Relaxed structures: HfZr2TiN4

The Ti and Zr atoms of HfZr2TiN4 were arranged in different patterns on the sites that they share. All patterns used one cell of 16 atoms with 6 of these sites, and the atoms and the lattice relaxed.

HfZr2TiN4 (Pmm2), Pmm2 order with 62% unlike pairs, relaxed in PBE (VASP):
{"group": "Pmm2", "cell": {"a": 3.131, "b": 5.407, "c": 5.413}, "sites": [["Hf", "1b", 0, 0.5, 0.3354], ["N", "2g", 0, 0.2477, 0.9974], ["N", "2h", 0.5, 0.246, 0.5027], ["Ti", "1a", 0, 0, 0.6658], ["Zr", "1c", 0.5, 0, 0.1665], ["Zr", "1d", 0.5, 0.5, 0.8321]]}

HfZr2TiN4 (Cm), relaxed in PBE (VASP):
{"group": "Cm", "cell": {"a": 6.251, "b": 10.805, "c": 6.253, "beta": 119.91}, "sites": [["Hf", "4b", 0.1666, 0.2508, 0.3332], ["N", "4b", 0.0014, 0.3775, 0.4931], ["N", "4b", 0.0056, 0.1221, 0.0001], ["N", "4b", 0.4953, 0.3755, 0.5004], ["N", "4b", 0.4978, 0.1238, 0.0065], ["Ti", "2a", 0.3326, 0, 0.1671], ["Ti", "2a", 0.3328, 0.5, 0.667], ["Zr", "2a", 0.3337, 0, 0.6661], ["Zr", "2a", 0.3339, 0.5, 0.1661], ["Zr", "4b", 0.1668, 0.2497, 0.8335]]}

HfZr2TiN4 (Pmm2), Pmm2 order with 46% unlike pairs, relaxed in PBE (VASP):
{"group": "Pmm2", "cell": {"a": 3.13, "b": 5.399, "c": 5.412}, "sites": [["Hf", "1b", 0, 0.5, 0.3319], ["N", "2g", 0, 0.2443, 0.0089], ["N", "2h", 0.5, 0.2481, 0.4906], ["Ti", "1c", 0.5, 0, 0.1665], ["Zr", "1a", 0, 0, 0.6668], ["Zr", "1d", 0.5, 0.5, 0.8358]]}
